Crystal record: V5Sb3P (P63/mcm)

The starting structure is that of Zr5Sb3P (P63/mcm), with Zr replaced by V.

VASP relaxed the atoms and the lattice in PBE, with PBE PAW potentials (P, V_pv, Sb), a 520 eV cutoff, Gaussian smearing of 0.1 eV and 4×4×5 k-points along the computed cell's own vectors. The spins are collinear and spin–orbit coupling is left out, so no moment has an orbital part. An atom's moment is the part within a sphere round it, so the atoms' moments needn't add up to the cell's. In a test, such moments on V to Ni lay typically 0.2 to 0.4 μB from measured ordered moments. In a test, a search of spin orders like the one below ended with antiparallel spins for three in four known antiferromagnets, and with parallel ones for seven in eight ferromagnets.

Computing times, on virtual CPUs of a shared Intel Xeon server
Method | k-points | Work | Runs | Total CPU time
PBE (VASP) | 4×4×5 | 1 cell of 18 atoms, relaxed | 7 | 3.8 h
A total includes any relaxation, mostly from another method's geometry, and further runs for band edges, spin states, other properties or references, whose cells and meshes can differ.

The PBE formation energy is against the pure elements, each relaxed by the same method, and has no fitted corrections. In a test on known compounds, such values lay typically 0.05 eV per atom from measured enthalpies, and over 0.18 in one case of ten. It doesn't show whether the crystal is stable against other compounds.

The crystal is hexagonal (P63/mcm). Its 18-atom cell in extended XYZ format, in Å:
18
Lattice="7.8057 0 0 -3.9028 6.7599 0 0 0 5.567" pbc="T T T"
P 0 0 2.783
P 0 0 0
V 0 4.507 2.783
V 3.903 2.253 2.783
V 3.903 2.253 0
V 0 4.507 0
V 5.914 0 1.392
V -2.957 5.121 1.392
V 0.946 1.638 1.392
V 1.892 0 4.175
V -0.946 1.638 4.175
V 2.957 5.121 4.175
Sb 3.128 0 1.392
Sb -1.564 2.708 1.392
Sb 2.339 4.051 1.392
Sb 4.678 0 4.175
Sb -2.339 4.051 4.175
Sb 1.564 2.708 4.175

Spin moments in μB, in the same order of atoms:
PBE: −0.05 −0.05 0.64 0.64 0.64 0.64 0.55 0.55 0.55 0.55 0.55 0.55 −0.03 −0.03 −0.03 −0.03 −0.03 −0.03

Net spin moment of the 18-atom cell: PBE gives 6.02 μB
Formation energy: PBE gives −0.119 eV/atom
Volume: PBE gives 16.32 Å³ per atom

In PBE the state given has parallel spins, and no gap or one of under 0.1 eV. Its spins started with sizes of 2.5 μB on V. The crystal was first relaxed from a start with parallel spins, and two other patterns of signs were then tried at that geometry. The first state is the one given. The nearest other had antiparallel spins that cancel, and lay 4 meV per atom of V above it. So small a difference leaves the true order open. The relaxation kept the symmetry of the atoms and their starting spins. Any distortions of under 0.02 Å were then averaged out.